Relaxed structures: CoNiCu6

Films of CoNiCu6 with (11-20) faces were cut to different thicknesses. Each has the bulk's composition, and bare surfaces. The in-plane lattice was held at the bulk's, and all atoms relaxed.

CoNiCu6 (P3m1), spin-polarized, relaxed in PBEsol:
{"group": "P3m1", "cell": {"a": 2.488, "c": 16.519}, "sites": [["Co", "1a", 0, 0, 0.9388], ["Cu", "1a", 0, 0, 0.4361], ["Cu", "1a", 0, 0, 0.6879], ["Cu", "1c", "2/3", "1/3", 0.0637], ["Cu", "1c", "2/3", "1/3", 0.3101], ["Cu", "1c", "2/3", "1/3", 0.562], ["Cu", "1c", "2/3", "1/3", 0.8141], ["Ni", "1a", 0, 0, 0.1872]]}

The (11-20) surface of CoNiCu6 (P3m1), 3.7 Å film, spin-polarized, relaxed in r2SCAN:
24
Lattice="16.6386 0 0 0 4.3296 0 0 0 15.4875" pbc="T T F"
Cu 5.228 2.158 6.539
Cu 9.367 2.166 6.542
Cu 3.137 3.586 6.543
Cu 7.294 3.59 6.54
Cu 11.452 3.585 6.544
Cu 15.554 3.57 6.548
Ni 13.493 2.195 6.625
Co 1.027 2.26 6.668
Ni 13.492 0.034 7.744
Co 1.041 0.073 7.744
Cu 3.169 1.414 7.744
Cu 7.297 1.425 7.744
Cu 11.423 1.409 7.744
Cu 15.547 1.387 7.744
Cu 5.225 4.322 7.744
Cu 9.365 4.325 7.744
Co 1.027 2.26 8.819
Cu 5.228 2.158 8.949
Cu 9.367 2.166 8.946
Ni 13.493 2.195 8.863
Cu 3.137 3.586 8.945
Cu 7.294 3.59 8.948
Cu 11.452 3.585 8.943
Cu 15.554 3.57 8.94

The (11-20) surface of CoNiCu6 (P3m1), 3.7 Å film, spin-polarized, relaxed in PBEsol:
24
Lattice="16.5184 0 0 0 4.3091 0 0 0 15.4875" pbc="T T F"
Cu 5.174 2.151 6.539
Cu 9.303 2.151 6.542
Cu 3.085 3.578 6.541
Cu 7.24 3.577 6.54
Cu 11.378 3.572 6.543
Cu 15.462 3.565 6.546
Ni 13.411 2.188 6.627
Co 1.018 2.232 6.686
Ni 13.405 0.032 7.744
Co 1.03 0.054 7.744
Cu 3.134 1.408 7.744
Cu 7.238 1.421 7.744
Cu 11.352 1.405 7.744
Cu 15.444 1.383 7.744
Cu 5.175 4.298 7.744
Cu 9.3 4.301 7.744
Co 1.018 2.232 8.802
Cu 5.174 2.151 8.948
Cu 9.303 2.151 8.945
Ni 13.411 2.188 8.861
Cu 3.085 3.578 8.946
Cu 7.24 3.577 8.948
Cu 11.378 3.572 8.944
Cu 15.462 3.565 8.942

The (11-20) surface of CoNiCu6 (P3m1), 5.0 Å film, spin-polarized, relaxed in r2SCAN:
32
Lattice="16.6386 0 0 0 4.3296 0 0 0 16.7312" pbc="T T F"
Cu 5.214 2.182 6.552
Cu 9.365 2.182 6.555
Cu 3.111 3.586 6.566
Cu 7.291 3.593 6.55
Cu 11.455 3.595 6.571
Cu 15.58 3.576 6.59
Co 1.045 2.153 6.668
Ni 13.501 2.236 6.667
Co 1.035 0.003 7.733
Cu 5.222 0.001 7.669
Cu 9.362 0.004 7.677
Ni 13.494 0.051 7.727
Cu 3.162 1.422 7.678
Cu 7.289 1.441 7.673
Cu 11.43 1.434 7.678
Cu 15.553 1.406 7.681
Co 1.035 2.167 8.998
Ni 13.494 2.216 9.004
Cu 5.222 2.166 9.062
Cu 9.362 2.168 9.054
Cu 3.162 3.586 9.054
Cu 7.289 3.606 9.058
Cu 11.43 3.598 9.053
Cu 15.553 3.571 9.05
Ni 13.501 0.071 10.064
Cu 15.58 1.411 10.142
Co 1.045 4.318 10.063
Cu 5.214 0.017 10.179
Cu 9.365 0.018 10.176
Cu 3.111 1.421 10.166
Cu 7.291 1.428 10.181
Cu 11.455 1.43 10.16

The (11-20) surface of CoNiCu6 (P3m1), 5.0 Å film, spin-polarized, relaxed in PBEsol:
32
Lattice="16.5184 0 0 0 4.3091 0 0 0 16.7312" pbc="T T F"
Cu 7.24 3.559 6.549
Cu 5.175 2.152 6.554
Cu 9.307 2.15 6.555
Cu 3.094 3.572 6.567
Cu 11.379 3.566 6.563
Cu 15.453 3.573 6.572
Ni 13.413 2.208 6.669
Co 1.013 2.254 6.754
Ni 13.396 0.031 7.715
Co 1.026 0.057 7.71
Cu 3.122 1.413 7.684
Cu 7.242 1.415 7.673
Cu 11.359 1.414 7.686
Cu 15.444 1.402 7.697
Cu 5.184 4.291 7.682
Cu 9.3 4.289 7.685
Cu 5.184 2.137 9.049
Cu 9.3 2.135 9.046
Co 1.026 2.211 9.022
Ni 13.396 2.185 9.016
Cu 3.122 3.567 9.047
Cu 11.359 3.568 9.046
Cu 15.444 3.556 9.034
Cu 7.242 3.57 9.059
Co 1.013 0.099 9.977
Ni 13.413 0.054 10.062
Cu 3.094 1.417 10.165
Cu 7.24 1.405 10.182
Cu 11.379 1.412 10.169
Cu 15.453 1.418 10.159
Cu 5.175 4.307 10.177
Cu 9.307 4.305 10.177

The (11-20) surface of CoNiCu6 (P3m1), 6.2 Å film, spin-polarized, relaxed in r2SCAN:
40
Lattice="16.6386 0 0 0 4.3296 0 0 0 17.975" pbc="T T F"
Cu 5.209 2.178 6.538
Cu 9.378 2.174 6.534
Cu 3.1 3.596 6.545
Cu 7.293 3.591 6.537
Cu 11.463 3.589 6.541
Cu 15.575 3.59 6.557
Co 1.011 2.198 6.677
Ni 13.513 2.242 6.666
Ni 13.498 0.032 7.726
Cu 3.147 1.438 7.684
Cu 7.297 1.441 7.68
Cu 11.435 1.424 7.682
Cu 15.559 1.407 7.706
Cu 5.216 4.325 7.681
Cu 9.373 4.32 7.68
Co 1.035 0.015 7.767
Cu 5.228 2.132 8.987
Cu 9.37 2.13 8.987
Ni 13.484 2.126 8.987
Co 1.037 2.165 8.987
Cu 3.153 3.626 8.987
Cu 7.299 3.636 8.987
Cu 11.454 3.615 8.987
Cu 15.54 3.586 8.987
Co 1.035 0.015 10.208
Ni 13.498 0.032 10.249
Cu 3.147 1.438 10.291
Cu 7.297 1.441 10.295
Cu 11.435 1.424 10.293
Cu 15.559 1.407 10.269
Cu 5.216 4.325 10.294
Cu 9.373 4.32 10.295
Co 1.011 2.198 11.298
Ni 13.513 2.242 11.309
Cu 5.209 2.178 11.437
Cu 9.378 2.174 11.441
Cu 3.1 3.596 11.43
Cu 7.293 3.591 11.438
Cu 11.463 3.589 11.434
Cu 15.575 3.59 11.418

The (11-20) surface of CoNiCu6 (P3m1), 6.2 Å film, spin-polarized, relaxed in PBEsol:
40
Lattice="16.5184 0 0 0 4.3091 0 0 0 17.975" pbc="T T F"
Cu 5.158 2.163 6.544
Cu 9.318 2.163 6.54
Cu 3.067 3.575 6.549
Cu 7.24 3.566 6.54
Cu 11.4 3.571 6.544
Cu 15.457 3.574 6.557
Co 1.005 2.239 6.737
Ni 13.423 2.199 6.671
Ni 13.411 0.023 7.736
Cu 3.109 1.417 7.695
Cu 7.241 1.426 7.685
Cu 11.367 1.417 7.693
Cu 15.45 1.403 7.71
Cu 5.17 4.297 7.69
Cu 9.311 4.299 7.685
Co 1.019 0.043 7.761
Cu 5.178 2.116 8.987
Cu 9.306 2.117 8.987
Ni 13.399 2.146 8.987
Co 1.023 2.169 8.987
Cu 3.102 3.59 8.987
Cu 7.244 3.607 8.987
Cu 11.371 3.597 8.987
Cu 15.451 3.577 8.987
Co 1.019 0.043 10.214
Ni 13.411 0.023 10.239
Cu 3.109 1.417 10.28
Cu 7.241 1.426 10.29
Cu 11.367 1.417 10.282
Cu 15.45 1.403 10.265
Cu 5.17 4.297 10.285
Cu 9.311 4.299 10.29
Co 1.005 2.239 11.238
Ni 13.423 2.199 11.304
Cu 5.158 2.163 11.431
Cu 9.318 2.163 11.435
Cu 3.067 3.575 11.426
Cu 7.24 3.566 11.435
Cu 11.4 3.571 11.431
Cu 15.457 3.574 11.418
